Relaxed structures: CuSnSb

Films of CuSnSb with (110) faces were cut to different thicknesses. Each has the bulk's composition, and bare surfaces. Indices refer to the conventional cell of the ordered crystal (F-43m). The in-plane lattice was held at the bulk's, and all atoms relaxed.

CuSnSb (F-43m), relaxed in r2SCAN+SOC:
{"group": "F-43m", "cell": {"a": 6.511}, "sites": [["Cu", "4a", 0, 0, 0], ["Sb", "4d", 0.25, 0.25, 0.75], ["Sn", "4c", 0.25, 0.25, 0.25]]}

The (110) surface of CuSnSb (F-43m), 4.6 Å film, relaxed in r2SCAN:
6
Lattice="6.5107 0 0 0 4.6037 0 0 0 15.2834" pbc="T T F"
Sn 4.762 0 6.308
Sb 1.813 0 6.6
Cu 3.191 2.302 6.912
Cu 6.446 0 8.371
Sb 5.068 2.302 8.683
Sn 1.507 2.302 8.976

The (110) surface of CuSnSb (F-43m), 4.6 Å film, relaxed in PBEsol:
6
Lattice="6.4555 0 0 0 4.5648 0 0 0 15.2834" pbc="T T F"
Sn 4.751 0 6.317
Sb 1.771 0 6.606
Cu 3.162 2.282 6.872
Cu 6.389 0 8.411
Sb 4.999 2.282 8.677
Sn 1.523 2.282 8.966

The (110) surface of CuSnSb (F-43m), 4.6 Å film, relaxed in r2SCAN+SOC:
6
Lattice="6.5112 0 0 0 4.6041 0 0 0 15.2834" pbc="T T F"
Sn 4.759 0 6.307
Sb 1.815 0 6.594
Cu 3.192 2.302 6.918
Cu 6.448 0 8.365
Sb 5.071 2.302 8.69
Sn 1.504 2.302 8.976

The (110) surface of CuSnSb (F-43m), 6.9 Å film, relaxed in r2SCAN:
9
Lattice="6.5107 0 0 0 4.6037 0 0 0 17.5667" pbc="T T F"
Sn 4.726 0 6.325
Sb 1.774 0 6.513
Cu 3.259 2.302 6.879
Cu 6.509 0 8.783
Sn 1.512 2.302 8.783
Sb 5.014 2.302 8.783
Cu 3.259 2.302 10.687
Sb 1.774 0 11.054
Sn 4.726 0 11.242

The (110) surface of CuSnSb (F-43m), 6.9 Å film, relaxed in PBEsol:
9
Lattice="6.4555 0 0 0 4.5648 0 0 0 17.5667" pbc="T T F"
Sn 4.746 0 6.376
Sb 1.726 0 6.52
Cu 3.219 2.282 6.845
Cu 6.446 0 8.783
Sn 1.513 2.282 8.783
Sb 4.939 2.282 8.783
Cu 3.219 2.282 10.722
Sb 1.726 0 11.047
Sn 4.746 0 11.191

The (110) surface of CuSnSb (F-43m), 6.9 Å film, relaxed in r2SCAN+SOC:
9
Lattice="6.5112 0 0 0 4.6041 0 0 0 17.5667" pbc="T T F"
Sn 4.728 0 6.326
Sb 1.782 0 6.505
Cu 3.256 2.302 6.872
Cu 6.5 0 8.783
Sn 1.515 2.302 8.783
Sb 5.009 2.302 8.783
Cu 3.256 2.302 10.695
Sb 1.782 0 11.061
Sn 4.728 0 11.241

The (110) surface of CuSnSb (F-43m), 9.1 Å film, relaxed in r2SCAN:
12
Lattice="6.5107 0 0 0 4.6037 0 0 0 19.8501" pbc="T T F"
Sb 1.735 0 6.41
Sn 4.77 0 6.386
Cu 3.223 2.302 6.775
Cu 0.009 0 8.575
Sb 4.979 2.302 8.741
Sn 1.561 2.302 8.778
Sb 1.723 0 11.109
Sn 4.816 0 11.072
Cu 3.265 2.302 11.275
Cu 6.478 0 13.075
Sb 4.99 2.302 13.44
Sn 1.515 2.302 13.464

The (110) surface of CuSnSb (F-43m), 9.1 Å film, relaxed in PBEsol:
12
Lattice="6.4555 0 0 0 4.5648 0 0 0 19.8501" pbc="T T F"
Sn 4.765 0 6.447
Sb 1.694 0 6.451
Cu 3.189 2.282 6.763
Cu 0.015 0 8.663
Sn 1.565 2.282 8.791
Sb 4.912 2.282 8.758
Sb 1.685 0 11.092
Sn 4.792 0 11.059
Cu 3.242 2.282 11.187
Cu 6.417 0 13.087
Sn 1.537 2.282 13.403
Sb 4.922 2.282 13.399

The (110) surface of CuSnSb (F-43m), 9.1 Å film, relaxed in r2SCAN+SOC:
12
Lattice="6.5112 0 0 0 4.6041 0 0 0 19.8501" pbc="T T F"
Sb 1.738 0 6.412
Sn 4.768 0 6.392
Cu 3.224 2.302 6.777
Cu 0.008 0 8.579
Sb 4.981 2.302 8.745
Sn 1.559 2.302 8.78
Sb 1.725 0 11.106
Sn 4.815 0 11.07
Cu 3.264 2.302 11.271
Cu 6.479 0 13.073
Sb 4.993 2.302 13.438
Sn 1.513 2.302 13.458

The (110) surface of CuSnSb (F-43m), 11.4 Å film, relaxed in r2SCAN:
15
Lattice="6.5107 0 0 0 4.6037 0 0 0 22.1334" pbc="T T F"
Sn 4.732 0 6.384
Sb 1.735 0 6.522
Cu 3.17 2.302 6.839
Cu 6.444 0 8.647
Sb 4.962 2.302 8.742
Sn 1.542 2.302 8.857
Sb 1.837 0 11.067
Sn 4.92 0 11.067
Cu 3.415 2.302 11.067
Sn 1.542 2.302 13.277
Sb 4.962 2.302 13.391
Cu 6.444 0 13.486
Cu 3.17 2.302 15.295
Sb 1.735 0 15.612
Sn 4.732 0 15.749

The (110) surface of CuSnSb (F-43m), 11.4 Å film, relaxed in PBEsol:
15
Lattice="6.4555 0 0 0 4.5648 0 0 0 22.1334" pbc="T T F"
Sn 4.765 0 6.462
Sb 1.696 0 6.559
Cu 3.171 2.282 6.828
Cu 6.422 0 8.742
Sn 1.549 2.282 8.85
Sb 4.901 2.282 8.781
Sb 1.717 0 11.067
Sn 4.845 0 11.067
Cu 3.301 2.282 11.067
Sn 1.549 2.282 13.283
Cu 6.422 0 13.391
Sb 4.901 2.282 13.352
Cu 3.171 2.282 15.306
Sb 1.696 0 15.574
Sn 4.765 0 15.671

The (110) surface of CuSnSb (F-43m), 11.4 Å film, relaxed in r2SCAN+SOC:
15
Lattice="6.5112 0 0 0 4.6041 0 0 0 22.1334" pbc="T T F"
Sn 4.737 0 6.394
Sb 1.737 0 6.52
Cu 3.175 2.302 6.844
Cu 6.452 0 8.659
Sb 4.967 2.302 8.748
Sn 1.538 2.302 8.855
Sb 1.825 0 11.067
Sn 4.91 0 11.067
Cu 3.4 2.302 11.067
Sn 1.538 2.302 13.279
Sb 4.967 2.302 13.386
Cu 6.452 0 13.475
Cu 3.175 2.302 15.289
Sb 1.737 0 15.613
Sn 4.737 0 15.739
